Relaxed structures: CdSe2

In CdSe2, one Se atom in 16 was replaced by P or I. All runs used one cell of 24 atoms, in which the atoms and the lattice relaxed.

P substituting for Se in CdSe2 (Pa-3), 1 in 16, relaxed in PBEsol (VASP):
{"group": "R3", "cell": {"a": 9.267, "c": 23.059}, "sites": [["Cd", "3a", 0, 0, 0.0019], ["Cd", "3a", 0, 0, 0.4996], ["Cd", "9b", 0.0013, 0.4999, 0.9988], ["Cd", "9b", 0.173, 0.3525, 0.835], ["P", "3a", 0, 0, 0.1981], ["Se", "3a", 0, 0, 0.2965], ["Se", "3a", 0, 0, 0.7011], ["Se", "3a", 0, 0, 0.8042], ["Se", "9b", 0.0275, 0.7636, 0.5662], ["Se", "9b", 0.0285, 0.7609, 0.0658], ["Se", "9b", 0.0963, 0.4037, 0.0995], ["Se", "9b", 0.0985, 0.4038, 0.6009]]}

I substituting for Se in CdSe2 (Pa-3), 1 in 16, spin-polarized, relaxed in PBEsol (VASP):
{"group": "R3", "cell": {"a": 9.404, "c": 23.153}, "sites": [["Cd", "3a", 0, 0, 0.4984], ["Cd", "3a", 0, 0, 0.9996], ["Cd", "9b", 0.0043, 0.503, 0.0001], ["Cd", "9b", 0.0162, 0.513, 0.4979], ["I", "3a", 0, 0, 0.1939], ["Se", "3a", 0, 0, 0.3223], ["Se", "3a", 0, 0, 0.6935], ["Se", "3a", 0, 0, 0.7963], ["Se", "9b", 0.0285, 0.7649, 0.066], ["Se", "9b", 0.0302, 0.7654, 0.566], ["Se", "9b", 0.0954, 0.3977, 0.1022], ["Se", "9b", 0.0964, 0.4038, 0.5997]]}
